Relaxed structures: ZrW2

A uniaxial stress strained ZrW2 along [111]. Positive strain is tensile. The atoms and the rest of the lattice relaxed, so that the only stress is the imposed one.

ZrW2 (Fd-3m), -1.2% uniaxial strain along [111], relaxed in PBEsol (GPAW):
{"group": "R-3m", "cell": {"a": 5.378, "c": 12.966}, "sites": [["W", "3a", 0, 0, 0], ["W", "9d", 0, 0.5, 0.5], ["Zr", "6c", 0, 0, 0.375]]}

ZrW2 (Fd-3m), +1.2% uniaxial strain along [111], relaxed in PBEsol (GPAW):
{"group": "R-3m", "cell": {"a": 5.338, "c": 13.281}, "sites": [["W", "3a", 0, 0, 0], ["W", "9d", 0, 0.5, 0.5], ["Zr", "6c", 0, 0, 0.3751]]}

ZrW2 (Fd-3m), +2.4% uniaxial strain along [111], relaxed in PBEsol (GPAW):
{"group": "R-3m", "cell": {"a": 5.32, "c": 13.438}, "sites": [["W", "3b", 0, 0, 0.5], ["W", "9e", 0, 0.5, 0], ["Zr", "6c", 0, 0, 0.1249]]}

ZrW2 (Fd-3m), +2.4% uniaxial strain along [111], other dimensions held, relaxed in PBEsol (GPAW):
{"group": "R-3m", "cell": {"a": 5.357, "c": 13.438}, "sites": [["W", "3a", 0, 0, 0], ["W", "9d", 0, 0.5, 0.5], ["Zr", "6c", 0, 0, 0.3751]]}
